Relaxed structures: CsZnI3

Hydrostatic pressure was applied to CsZnI3. The atoms and the lattice relaxed at each pressure.

CsZnI3 (Cmc21), relaxed in PBEsol (our DFT code):
{"group": "Cmc2_1", "cell": {"a": 8.3, "b": 14.811, "c": 6.865}, "sites": [["Cs", "4a", 0, 0.1356, 0.494], ["I", "4a", 0, 0.405, 0.999], ["I", "8b", 0.2342, 0.1459, 0.0016], ["Zn", "4a", 0, 0.4262, 0.6139]]}

CsZnI3 (Cmc21), relaxed in LDA (CP2K):
{"group": "Cmc2_1", "cell": {"a": 8.197, "b": 14.217, "c": 6.762}, "sites": [["Cs", "4a", 0, 0.129, 0.4905], ["I", "4a", 0, 0.3977, 0.0042], ["I", "8b", 0.2316, 0.145, 0.9981], ["Zn", "4a", 0, 0.4275, 0.6192]]}

CsZnI3 (Cmc21), at 1.5 GPa, relaxed in r2SCAN (our DFT code):
{"group": "Cmc2_1", "cell": {"a": 8.3, "b": 14.062, "c": 6.779}, "sites": [["Cs", "4a", 0, 0.1239, 0.9931], ["I", "4a", 0, 0.3949, 0.5036], ["I", "8b", 0.232, 0.1425, 0.4973], ["Zn", "4a", 0, 0.4277, 0.1189]]}

CsZnI3 (Cmc21), at 1.5 GPa, relaxed in PBEsol (our DFT code):
{"group": "Cmc2_1", "cell": {"a": 8.148, "b": 13.76, "c": 6.645}, "sites": [["Cs", "4a", 0, 0.1235, 0.9905], ["I", "4a", 0, 0.3921, 0.509], ["I", "8b", 0.229, 0.1434, 0.4947], ["Zn", "4a", 0, 0.4274, 0.1211]]}

CsZnI3 (Cmc21), at 1.5 GPa, relaxed in LDA (CP2K):
{"group": "Cmc2_1", "cell": {"a": 8.078, "b": 13.601, "c": 6.587}, "sites": [["Cs", "4a", 0, 0.1231, 0.9884], ["I", "4a", 0, 0.3903, 0.5115], ["I", "8b", 0.2283, 0.1435, 0.4933], ["Zn", "4a", 0, 0.428, 0.1235]]}

CsZnI3 (Cmc21), at 3 GPa, relaxed in r2SCAN (our DFT code):
{"group": "Cmc2_1", "cell": {"a": 8.191, "b": 13.615, "c": 6.627}, "sites": [["Cs", "4a", 0, 0.1219, 0.991], ["I", "4a", 0, 0.3897, 0.5093], ["I", "8b", 0.2296, 0.1416, 0.4938], ["Zn", "4a", 0, 0.4281, 0.1222]]}

CsZnI3 (Cmc21), at 3 GPa, relaxed in PBEsol (our DFT code):
{"group": "Cmc2_1", "cell": {"a": 8.049, "b": 13.345, "c": 6.501}, "sites": [["Cs", "4a", 0, 0.122, 0.9882], ["I", "4a", 0, 0.3871, 0.515], ["I", "8b", 0.2268, 0.1421, 0.4911], ["Zn", "4a", 0, 0.4278, 0.1247]]}

CsZnI3 (Cmc21), at 3 GPa, relaxed in LDA (CP2K):
{"group": "Cmc2_1", "cell": {"a": 7.994, "b": 13.255, "c": 6.467}, "sites": [["Cs", "4a", 0, 0.122, 0.9863], ["I", "4a", 0, 0.3862, 0.5166], ["I", "8b", 0.2266, 0.1422, 0.49], ["Zn", "4a", 0, 0.4284, 0.1272]]}

CsZnI3 (Cmc21), at 6 GPa, relaxed in r2SCAN (our DFT code):
{"group": "Cmc2_1", "cell": {"a": 8.056, "b": 13.045, "c": 6.417}, "sites": [["Cs", "4a", 0, 0.1253, 0.9876], ["I", "4a", 0, 0.3815, 0.5164], ["I", "8b", 0.2264, 0.1368, 0.4892], ["Zn", "4a", 0, 0.4302, 0.1276]]}

CsZnI3 (Cmc21), at 6 GPa, relaxed in PBEsol (our DFT code):
{"group": "Cmc2_1", "cell": {"a": 7.925, "b": 12.806, "c": 6.305}, "sites": [["Cs", "4a", 0, 0.1255, 0.9849], ["I", "4a", 0, 0.3794, 0.5222], ["I", "8b", 0.2238, 0.1372, 0.4863], ["Zn", "4a", 0, 0.4296, 0.1304]]}

CsZnI3 (Cmc21), at 6 GPa, relaxed in LDA (CP2K):
{"group": "Cmc2_1", "cell": {"a": 7.893, "b": 12.75, "c": 6.293}, "sites": [["Cs", "4a", 0, 0.127, 0.9831], ["I", "4a", 0, 0.3782, 0.523], ["I", "8b", 0.2239, 0.1357, 0.4854], ["Zn", "4a", 0, 0.4308, 0.1333]]}
